Computed properties of SrAl2O4 (Fd-3m)

SrAl2O4 was built from SrIn2O4 (Fd-3m) by replacing In by Al.

Structure relaxed by r2SCAN in our DFT code. Also run on that structure: the hybrid HSE06 (our DFT code). Relaxed separately: PBEsol (our DFT code).

Computing times, on virtual CPUs of a shared AMD EPYC server
Method | k-points | One run
r2SCAN (our DFT code) | 5×5×5 | 17 s on 1 CPU
PBEsol (our DFT code) | 5×5×5 | 12 s on 1 CPU
r2SCAN+rVV10 (our DFT code) | 5×5×5 | 11 s on 1 CPU
mTASK (VASP) | 5×5×5 | not given
DD-RSH-CAM (VASP) | 3×3×3 | not given
HSE06 (our DFT code) | 3×3×3 | 30 s on 1 CPU
HSE06+BSE (VASP) | 4×4×4 | not given
One run is the wall time to compute the 14-atom cell from scratch, at fixed geometry with those k-points, plus any analysis of its bands, orbitals and charges, which differs between methods. One run of DD-RSH-CAM (VASP) leaves out the run for its permittivity. Semilocal runs correct the energies, forces and stresses of HSE06 (our DFT code) for a coarse k-mesh, and a single run's time leaves them out. The time of a method with +BSE in its name includes its semilocal bands and screening, but not the run whose gap it borrows.

The HSE06 k-mesh is coarse, which can put its gap about 0.05 eV off.

The crystal is cubic (Fd-3m). Its primitive cell in POSCAR format:
SrAl2O4
1.0
0 4.3285 4.3285
4.3285 0 4.3285
4.3285 4.3285 0
O Sr Al
8 2 4
Direct
0.8989 0.8989 0.8989
0.3511 0.3511 0.3511
0.9466 0.3511 0.3511
0.3034 0.8989 0.8989
0.8989 0.8989 0.3034
0.3511 0.3511 0.9466
0.3511 0.9466 0.3511
0.8989 0.3034 0.8989
0.75 0.75 0.75
0.5 0.5 0.5
0.125 0.125 0.125
0.625 0.125 0.125
0.125 0.125 0.625
0.125 0.625 0.125

Property | r2SCAN | HSE06 | PBEsol
Band gap (eV) | 3.98 | 4.96 | 3.22
Formation energy (eV/atom) | −3.001 | n/a | −2.838
Volume per atom (Å³) | 11.59 | n/a | 11.58
Mean static permittivity | n/a | n/a | 11.0
Bulk modulus (GPa) | n/a | n/a | 158
Harmonic-mean electron mass (m_e) | 0.355 | 0.353 | 0.336

In r2SCAN the gap is indirect; the valence edge is mainly O p. The hybrid DD-RSH-CAM in the program VASP disagrees on the band gap, giving 6.85 eV. Excitons were added by the Bethe-Salpeter equation (HSE06+BSE, in VASP), on r2SCAN bands moved rigidly to the gap of HSE06. The equation's k-mesh and limited bands can put its refractive index 5% off, or 10% near the absorption edge. HSE06's gap is often 1 to 3 eV too narrow in a wide-gap crystal, and about 1 eV in a thin film, which puts the excitons too low by as much, and an index up to 15% too high. In HSE06+BSE, the mean refractive index at 589 nm is 1.89.

A sample of this composition has been made, with a cell that fits P21 (quoted by Rouxel et al., 2026).

At 0 K, r2SCAN finds it unstable, with imaginary vibration at the zone centre (down to 41i cm⁻¹), though PBEsol in the program VASP finds no imaginary vibration at the zone centre.